Relaxed structures: CuNi3Zn4

The amount of Ag in strained CuNi3Zn4 was varied, by putting it in place of one Ni atom (next to 4 Ni and 8 Zn) in cells of 32 and 16 atoms. In each cell the atoms and the lattice normal to the strained plane relaxed.

CuNi3Zn4 (I4/mmm), under +1.6% of biaxial strain in the (001) plane, relaxed in PBEsol (VASP) (doubtful):
{"group": "I4/mmm", "cell": {"a": 5.351, "c": 6.583}, "sites": [["Cu", "2b", 0, 0, 0.5], ["Ni", "2a", 0, 0, 0], ["Ni", "4c", 0, 0.5, 0], ["Zn", "8f", 0.25, 0.25, 0.25]]}

CuNi3Zn4 (I4/mmm), under +1.6% of biaxial strain in the (001) plane, relaxed in WC (Quantum ESPRESSO):
{"group": "I4/mmm", "cell": {"a": 5.351, "c": 6.558}, "sites": [["Cu", "2b", 0, 0, 0.5], ["Ni", "2a", 0, 0, 0], ["Ni", "4c", 0, 0.5, 0], ["Zn", "8f", 0.25, 0.25, 0.25]]}

CuNi3Zn4 (I4/mmm), under +1.6% of biaxial strain in the (001) plane, relaxed in r2SCAN+rVV10 (VASP):
{"group": "I4/mmm", "cell": {"a": 5.351, "c": 6.569}, "sites": [["Cu", "2b", 0, 0, 0.5], ["Ni", "2a", 0, 0, 0], ["Ni", "4c", 0, 0.5, 0], ["Zn", "8f", 0.25, 0.25, 0.25]]}

Ag substituting for Ni (next to 4 Ni and 8 Zn) in CuNi3Zn4 (I4/mmm), under +1.6% of biaxial strain in the (001) plane, 8.33% Ag, relaxed in PBEsol (VASP):
{"group": "I4/mmm", "cell": {"a": 7.568, "c": 13.394}, "sites": [["Ag", "2b", 0, 0, 0.5], ["Cu", "4c", 0, 0.5, 0], ["Cu", "4e", 0, 0, 0.2514], ["Ni", "2a", 0, 0, 0], ["Ni", "4d", 0, 0.5, 0.25], ["Ni", "8f", 0.25, 0.25, 0.25], ["Ni", "8h", 0.2473, 0.2473, 0], ["Zn", "16n", 0, 0.2482, 0.1251], ["Zn", "16n", 0, 0.2581, 0.3712]]}

Ag substituting for Ni (next to 4 Ni and 8 Zn) in CuNi3Zn4 (I4/mmm), under +1.6% of biaxial strain in the (001) plane, 16.7% Ag, relaxed in PBEsol (VASP) (doubtful):
{"group": "P4/mmm", "cell": {"a": 5.351, "c": 6.796}, "sites": [["Ag", "1a", 0, 0, 0], ["Cu", "1b", 0, 0, 0.5], ["Cu", "1c", 0.5, 0.5, 0], ["Ni", "1d", 0.5, 0.5, 0.5], ["Ni", "2e", 0, 0.5, 0.5], ["Ni", "2f", 0, 0.5, 0], ["Zn", "8r", 0.2559, 0.2559, 0.258]]}

Ag substituting for Ni (next to 4 Ni and 8 Zn) in CuNi3Zn4 (I4/mmm), under +1.6% of biaxial strain in the (001) plane, 16.7% Ag, relaxed in WC (Quantum ESPRESSO):
{"group": "P4/mmm", "cell": {"a": 5.351, "c": 6.773}, "sites": [["Ag", "1a", 0, 0, 0], ["Cu", "1b", 0, 0, 0.5], ["Cu", "1c", 0.5, 0.5, 0], ["Ni", "1d", 0.5, 0.5, 0.5], ["Ni", "2e", 0, 0.5, 0.5], ["Ni", "2f", 0, 0.5, 0], ["Zn", "8r", 0.2561, 0.2561, 0.2581]]}

Ag substituting for Ni (next to 4 Ni and 8 Zn) in CuNi3Zn4 (I4/mmm), under +1.6% of biaxial strain in the (001) plane, 16.7% Ag, relaxed in r2SCAN+rVV10 (VASP):
{"group": "P4/mmm", "cell": {"a": 5.351, "c": 6.797}, "sites": [["Ag", "1a", 0, 0, 0], ["Cu", "1b", 0, 0, 0.5], ["Cu", "1c", 0.5, 0.5, 0], ["Ni", "1d", 0.5, 0.5, 0.5], ["Ni", "2e", 0, 0.5, 0.5], ["Ni", "2f", 0, 0.5, 0], ["Zn", "8r", 0.256, 0.256, 0.2586]]}
